Cubic CsLiTa2O6 from first principles

CsLiTa2O6 was derived from KLiTa2O6 (R32; itself made from LiNbO3 by substitution) by replacing K by Na, then replacing Na by Cs.

PBEsol: plane-wave DFT (VASP), gave the structure
HSE06@PBE: hybrid DFT (GPAW), at the PBEsol geometry
MACE-MPA-0+D3(BJ): machine-learned potential, relaxed for itself
r2SCAN: meta-GGA DFT (VASP), at the PBEsol geometry

A machine-learned potential finds that this structure, once disturbed, distorts and gains at least 151 meV per atom.

Property | Method and value
Band gap (eV) | PBEsol gives 2.04, HSE06@PBE gives 3.90, r2SCAN gives 2.54
Formation energy (eV/atom) | PBEsol gives −2.549, MACE-MPA-0+D3(BJ) gives −2.652
Volume per atom (Å³) | PBEsol gives 13.01, MACE-MPA-0+D3(BJ) gives 13.18
Bulk modulus (GPa) | PBEsol gives 201, MACE-MPA-0+D3(BJ) gives 184
Harmonic-mean electron mass (m_e) | PBEsol gives 0.391
Mean electronic permittivity | PBEsol gives 5.86

In PBEsol the gap is direct; the valence edge is mainly O p; the conduction edge is mainly Ta d.

At 0 K, PBEsol finds it unstable, with imaginary vibration at the zone centre (down to 210i cm⁻¹).

The crystal is cubic (Fm-3m). Its primitive cell in POSCAR format:
CsLiTa2O6
1.0
2.8439 1.6419 4.644
-2.8439 1.6419 4.644
0 -3.2838 4.644
Li O Cs Ta
1 6 1 2
Direct
0 0 0
0 0 0.5
0 0.5 0
0.5 0.5 0
0 0.5 0.5
0.5 0 0.5
0.5 0 0
0.5 0.5 0.5
0.25 0.25 0.25
0.75 0.75 0.75

Ta has 6 O at 2.01 Å.

Computing times, on virtual CPUs of a shared server
Method | k-points | One run
PBEsol (VASP) | 6×6×6 | not given
r2SCAN (VASP) | 6×6×6 | not given
HSE06@PBE (GPAW) | 3×3×3 | 2 min on 2 CPUs
MACE-MPA-0+D3(BJ) | n/a | under 1 s on 1 CPU
One run is the wall time to compute the 10-atom cell from scratch, at fixed geometry with those k-points, plus any analysis of its bands, orbitals and charges, which differs between methods.